Monoclinic Pt10PdAu from first principles

Pt10PdAu was modelled from Pt5Cu (Cmmm) by replacing Cu by Pd, then replacing 50% of the Pd by Au in an ordered pattern.

Our DFT code relaxed the cell in PBEsol, with our DFT code's soft PAW datasets, plane waves to 420 eV, Gaussian smearing of 0.1 eV. A copy was also relaxed with the hybrid HSE06 (our DFT code), the machine-learned potential PET-OMat-S and r2SCAN (our DFT code).

Computing times, on virtual CPUs of a shared AMD EPYC server
Method | k-points | One run
PBEsol (our DFT code) | 6×6×6 | 1.7 min on 1 CPU
r2SCAN (our DFT code) | 6×6×6 | 65 s on 1 CPU
OFR2 (VASP) | 6×6×6 | not given
HSE06 (our DFT code) | 6×6×6 | 57 s on 12 CPUs
PET-OMat-S | n/a | under 1 s on 1 CPU
One run is the wall time to compute the 12-atom cell from scratch, at fixed geometry with those k-points, plus any analysis of its bands, orbitals and charges, which differs between methods.

HSE06 tends to make a metal's bands too wide and its moments too large, so a GGA is often nearer to measurement. The density of states is a broadened average over interpolated bands, and can be 20% or more from the value at the Fermi level itself.

The crystal is monoclinic, C2/m (No. 12), with a = 7.861 Å, b = 7.814 Å, c = 6.230 Å, β = 108.3°. Its sites are Au 2a (0, 0, 0); Pd 2b (0, 1/2, 0); Pt 4e (1/4, 1/4, 0), 8j (0.084, 0.251, 0.336), 4i (0.168, 0, 0.667), 4i (0.334, 0, 0.330).

Formation energy (eV/atom): PBEsol gives 0.014, HSE06 gives 0.004, PET-OMat-S gives 0.009, r2SCAN gives 0.012
Volume per atom (Å³): PBEsol gives 15.14, HSE06 gives 15.30, PET-OMat-S gives 15.74, r2SCAN gives 15.42
Bulk modulus (GPa): PBEsol gives 270, PET-OMat-S gives 230, r2SCAN gives 252
Density of states within 0.4 eV of E_F (states/eV per atom): PBEsol gives 1.40, HSE06 gives 0.97, r2SCAN gives 1.35
Shear modulus (GPa): PBEsol gives 65, PET-OMat-S gives 41, r2SCAN gives 53
Debye temperature from elasticity (K): PBEsol gives 242, PET-OMat-S gives 195, r2SCAN gives 220

It has no band gap in PBEsol, and the states at the Fermi level are mainly Pt d. It has none in HSE06 either.

At 0 K, PBEsol finds no imaginary vibration at the zone centre. Its PBEsol energy of mixing from Pt5Pd and Pt5Au in the Cmmm structure is +3 meV/atom.